Relaxed structures: FeCo2Si6

A uniaxial stress strained FeCo2Si6 along [0001]. Positive strain is tensile. Indices refer to the conventional cell of the ordered crystal (P-3m1). On the cubic axes of the simpler crystal in which Fe and Co aren't told apart, [0001] is of the type <111>. The atoms and the rest of the lattice relaxed, so that the only stress is the imposed one.

FeCo2Si6 (P-3m1), -2% uniaxial strain along [0001], relaxed in PBEsol (VASP):
{"group": "P-3m1", "cell": {"a": 3.784, "c": 9.064}, "sites": [["Co", "2d", "1/3", "2/3", 0.836], ["Fe", "1b", 0, 0, 0.5], ["Si", "2c", 0, 0, 0.2479], ["Si", "2d", "1/3", "2/3", 0.0874], ["Si", "2d", "1/3", "2/3", 0.5815]]}

FeCo2Si6 (P-3m1), -1% uniaxial strain along [0001], relaxed in PBEsol (VASP):
{"group": "P-3m1", "cell": {"a": 3.771, "c": 9.157}, "sites": [["Co", "2d", "1/3", "2/3", 0.8359], ["Fe", "1b", 0, 0, 0.5], ["Si", "2c", 0, 0, 0.2493], ["Si", "2d", "1/3", "2/3", 0.0857], ["Si", "2d", "1/3", "2/3", 0.5835]]}

FeCo2Si6 (P-3m1), +1% uniaxial strain along [0001], relaxed in PBEsol (VASP):
{"group": "P-3m1", "cell": {"a": 3.745, "c": 9.342}, "sites": [["Co", "2d", "1/3", "2/3", 0.8362], ["Fe", "1b", 0, 0, 0.5], ["Si", "2c", 0, 0, 0.2519], ["Si", "2d", "1/3", "2/3", 0.0829], ["Si", "2d", "1/3", "2/3", 0.5874]]}

FeCo2Si6 (P-3m1), +2% uniaxial strain along [0001], relaxed in PBEsol (VASP):
{"group": "P-3m1", "cell": {"a": 3.733, "c": 9.434}, "sites": [["Co", "2d", "1/3", "2/3", 0.8363], ["Fe", "1b", 0, 0, 0.5], ["Si", "2c", 0, 0, 0.2529], ["Si", "2d", "1/3", "2/3", 0.0817], ["Si", "2d", "1/3", "2/3", 0.589]]}

FeCo2Si6 (P-3m1), +2% uniaxial strain along [0001], other dimensions held, relaxed in PBEsol (VASP):
{"group": "P-3m1", "cell": {"a": 3.758, "c": 9.434}, "sites": [["Co", "2d", "1/3", "2/3", 0.8363], ["Fe", "1b", 0, 0, 0.5], ["Si", "2c", 0, 0, 0.2524], ["Si", "2d", "1/3", "2/3", 0.0823], ["Si", "2d", "1/3", "2/3", 0.5882]]}
